Relaxed structures: U2Pt2In

Films of U2Pt2In with (100) faces were cut to different thicknesses. Each has the bulk's composition, and bare surfaces. Indices refer to the conventional cell of the ordered crystal (P4/mbm). The in-plane lattice was held at the bulk's, and all atoms relaxed.

U2Pt2In (P4/mbm), spin-polarized, not the ground state, relaxed in PBEsol+D3(BJ)-ATM:
{"group": "P4/mbm", "cell": {"a": 7.634, "c": 3.522}, "sites": [["In", "2b", 0, 0, 0.5], ["Pt", "4h", 0.1338, 0.3662, 0.5], ["U", "4g", 0.1686, 0.6686, 0]]}

The (100) surface of U2Pt2In (P4/mbm), 3.8 Å film, spin-polarized, not the ground state, relaxed in PBEsol:
5
Lattice="7.6932 0 0 0 3.5721 0 0 0 15.5861" pbc="T T F"
Pt 2.591 1.786 6.663
U 4.928 0 6.888
In 0 1.786 7.793
U 2.766 0 8.698
Pt 5.102 1.786 8.923

The (100) surface of U2Pt2In (P4/mbm), 3.8 Å film, spin-polarized, not the ground state, relaxed in PBEsol+D3(BJ)-ATM:
5
Lattice="7.635 0 0 0 3.5205 0 0 0 15.5861" pbc="T T F"
Pt 2.588 1.76 6.641
U 4.915 0 6.873
In 0 1.76 7.793
U 2.72 0 8.713
Pt 5.047 1.76 8.945

The (100) surface of U2Pt2In (P4/mbm), 7.7 Å film, spin-polarized, not the ground state, relaxed in PBEsol:
10
Lattice="7.6932 0 0 0 3.5721 0 0 0 19.4326" pbc="T T F"
U 5.022 0 6.733
Pt 2.801 1.786 6.83
In 0.032 1.786 7.636
U 2.592 0 9
Pt 4.939 1.786 8.951
U 6.439 0 10.433
Pt 1.093 1.786 10.481
In 3.878 1.786 11.796
Pt 6.647 1.786 12.602
U 1.176 0 12.7

The (100) surface of U2Pt2In (P4/mbm), 7.7 Å film, spin-polarized, not the ground state, relaxed in PBEsol+D3(BJ)-ATM:
10
Lattice="7.635 0 0 0 3.5205 0 0 0 19.4326" pbc="T T F"
U 5.008 0 6.694
Pt 2.766 1.76 6.823
In 0.028 1.76 7.663
Pt 4.898 1.76 8.935
U 2.57 0 9
U 6.387 0 10.433
Pt 1.081 1.76 10.498
In 3.846 1.76 11.77
Pt 6.583 1.76 12.609
U 1.19 0 12.738

The (100) surface of U2Pt2In (P4/mbm), 11.5 Å film, spin-polarized, not the ground state, relaxed in PBEsol:
15
Lattice="7.6932 0 0 0 3.5721 0 0 0 23.2792" pbc="T T F"
U 4.997 0 6.67
Pt 2.772 1.786 6.877
In 0.014 1.786 7.669
Pt 4.916 1.786 8.891
U 2.537 0 9.048
U 6.424 0 10.381
Pt 1.023 1.786 10.57
In 3.847 1.786 11.64
Pt 6.67 1.786 12.709
U 1.269 0 12.898
U 5.156 0 14.231
Pt 2.778 1.786 14.388
In 7.68 1.786 15.61
Pt 4.921 1.786 16.402
U 2.696 0 16.609

The (100) surface of U2Pt2In (P4/mbm), 11.5 Å film, spin-polarized, not the ground state, relaxed in PBEsol+D3(BJ)-ATM:
15
Lattice="7.635 0 0 0 3.5205 0 0 0 23.2792" pbc="T T F"
U 4.991 0 6.653
Pt 2.746 1.76 6.882
In 0.015 1.76 7.702
Pt 4.876 1.76 8.9
U 2.527 0 9.059
U 6.371 0 10.389
Pt 1.02 1.76 10.58
In 3.817 1.76 11.64
Pt 6.615 1.76 12.699
U 1.264 0 12.89
U 5.108 0 14.22
Pt 2.759 1.76 14.379
In 7.62 1.76 15.577
Pt 4.889 1.76 16.398
U 2.644 0 16.626
